Computed properties of Ca2Zn2S3Se (P3m1)

This crystal was built from Mg2Zn2S3Se (P3m1; itself made from ZnS by substitution) by replacing Mg by Be, then replacing Be by Ca.

How was it computed?
Structure relaxed by PBE in the program VASP. Also run on that structure: G0W0@PBE (VASP). Relaxed separately: the machine-learned potential PET-MAD-S 1.6+D3(BJ).

Computing times, on virtual CPUs of a shared server
Method | k-points | One run
PBE (VASP) | 7×7×2 | not given
SCAN (GPAW) | 7×7×2 | 18 min on 4 CPUs
HSE06@PBE (GPAW) | 4×4×1 | 2.1 min on 2 CPUs
G0W0@PBE (VASP) | 3×3×1 | not given
PET-MAD-S 1.6+D3(BJ) | n/a | under 1 s on 1 CPU
One run is the wall time to compute the 8-atom cell from scratch, at fixed geometry with those k-points, plus any analysis of its bands, orbitals and charges, which differs between methods.

The G0W0@PBE gap is rough, as its k-mesh is coarse. The formation energy's elemental references include the S8 molecule.

What does the calculation predict?
Property | Method and value
Band gap (eV) | PBE gives 1.57, G0W0@PBE gives 2.64
Formation energy (eV/atom) | PBE gives −1.254, PET-MAD-S 1.6+D3(BJ) gives −1.504
Volume per atom (Å³) | PBE gives 26.35, PET-MAD-S 1.6+D3(BJ) gives 25.37
Harmonic-mean electron mass (m_e) | PBE gives 0.224
Harmonic-mean hole mass (m_e) | PBE gives 0.48

In PBE the gap is direct; the valence edge is mainly Se p; the conduction edge is mainly Zn s and S s.

What is known of its stability?
At 0 K, PBE finds a vibration that is very soft or unstable.

Where are the atoms?
data_Ca2Zn2S3Se
_symmetry_space_group_name_H-M 'P3m1'
_symmetry_Int_Tables_number 156
_cell_length_a 4.17
_cell_length_b 4.17
_cell_length_c 13.999
_cell_angle_alpha 90
_cell_angle_beta 90
_cell_angle_gamma 120
loop_
_atom_site_label
_atom_site_fract_x
_atom_site_fract_y
_atom_site_fract_z
Ca1 0.6667 0.3333 0.2393
Ca2 0.3333 0.6667 0.5145
S1 0.6667 0.3333 0.4338
S2 0.3333 0.6667 0.711
S3 0.3333 0.6667 0.1608
Zn1 0 0 0.7605
Zn2 0.3333 0.6667 0.993
Se1 0 0 0.9373